TaNbVCN2 (Pm)

This crystal was built from TaNbVN3 (P-6; itself made from TaN by substitution) by replacing 33.3% of the N by C in an ordered pattern.

Method
PBEsol: plane-wave DFT (Quantum ESPRESSO), gave the structure
PET-OMat-S: machine-learned potential, relaxed for itself

Computing times, on virtual CPUs of a shared server
Method | k-points | One run
PBEsol (Quantum ESPRESSO) | 7×7×6 | 2.4 min on 16 CPUs
PET-OMat-S | n/a | under 1 s on 1 CPU
One run is the wall time to compute the 12-atom cell from scratch, at fixed geometry with those k-points, plus any analysis of its bands, orbitals and charges, which differs between methods.

The density of states is a broadened average over interpolated bands, and can be 20% or more from the value at the Fermi level itself. The formation energy's elemental references include diamond-cubic C.

Properties
Method | Formation energy (eV/atom) | Volume per atom (Å³) | Bulk modulus (GPa) | Density of states within 0.4 eV of E_F (states/eV per atom)
PBEsol | −0.875 | 10.68 | n/a | 0.29
PET-OMat-S | −0.712 | 11.08 | 264 | n/a

It has no band gap in PBEsol.

Stability
At 0 K, PET-OMat-S finds no imaginary vibration in a supercell of 48 atoms. Its PBEsol energy of mixing from TaNbVN3 and TaNbVC3 in the P-6 structure is −24 meV/atom.

Structure
Monoclinic, Pm (No. 6), with a = 5.104 Å, b = 5.651 Å, c = 5.104 Å, β = 119.5°
N 1a (0.597, 0, 0.611), 1b (0.599, 1/2, 0.610), 1b (0.013, 1/2, 0.405), 1a (0.394, 0, 0.991)
C 1a (0.015, 0, 0.403), 1b (0.390, 1/2, 0.987)
V 2c (0.334, 0.250, 0.667)
Nb 2c (0.667, 1/4, 0.334)
Ta 1a (0.000, 0, 0.991), 1b (0.991, 1/2, 0.000)